Relaxed structures: InGaAsSb

In InGaAsSb, one In atom in 7 was replaced by Mg, Sn or Pb. All runs used one cell of 28 atoms, in which the atoms and the lattice relaxed.

Mg substituting for In in InGaAsSb (R3m), 1 in 7, relaxed in PBE (VASP):
{"group": "R3", "cell": {"a": 11.457, "c": 21.919}, "sites": [["As", "3a", 0, 0, 0.1333], ["As", "9b", 0.049, 0.2392, 0.7948], ["As", "9b", 0.1429, 0.7156, 0.1281], ["Ga", "3a", 0, 0, 0.4937], ["Ga", "9b", 0.0469, 0.2365, 0.1637], ["Ga", "9b", 0.1425, 0.7149, 0.4945], ["In", "9b", 0.0575, 0.2431, 0.6728], ["In", "9b", 0.1396, 0.717, 0.0058], ["Mg", "3a", 0, 0, 0.0164], ["Sb", "3a", 0, 0, 0.6175], ["Sb", "9b", 0.0503, 0.242, 0.2866], ["Sb", "9b", 0.1542, 0.7099, 0.6168]]}

Sn substituting for In in InGaAsSb (R3m), 1 in 7, relaxed in PBE (VASP):
{"group": "R3", "cell": {"a": 11.644, "c": 21.681}, "sites": [["As", "3a", 0, 0, 0.8715], ["As", "9b", 0.0466, 0.8095, 0.5363], ["As", "9b", 0.1424, 0.4287, 0.8705], ["Ga", "3a", 0, 0, 0.5044], ["Ga", "9b", 0.047, 0.8106, 0.1727], ["Ga", "9b", 0.1415, 0.4261, 0.5056], ["In", "9b", 0.0497, 0.8132, 0.6594], ["In", "9b", 0.141, 0.4295, 0.9935], ["Sb", "3a", 0, 0, 0.3801], ["Sb", "9b", 0.0477, 0.8066, 0.047], ["Sb", "9b", 0.1452, 0.4289, 0.381], ["Sn", "3a", 0, 0, 0.9959]]}

Pb substituting for In in InGaAsSb (R3m), 1 in 7, relaxed in PBE (VASP):
{"group": "R3", "cell": {"a": 11.661, "c": 21.767}, "sites": [["As", "3a", 0, 0, 0.1322], ["As", "9b", 0.0479, 0.2383, 0.7963], ["As", "9b", 0.1434, 0.7141, 0.1297], ["Ga", "3a", 0, 0, 0.4953], ["Ga", "9b", 0.0485, 0.2403, 0.162], ["Ga", "9b", 0.1435, 0.7144, 0.4936], ["In", "9b", 0.0445, 0.2361, 0.6735], ["In", "9b", 0.146, 0.7152, 0.007], ["Pb", "3a", 0, 0, 0.0041], ["Sb", "3a", 0, 0, 0.6194], ["Sb", "9b", 0.0485, 0.2382, 0.2861], ["Sb", "9b", 0.1358, 0.716, 0.6181]]}
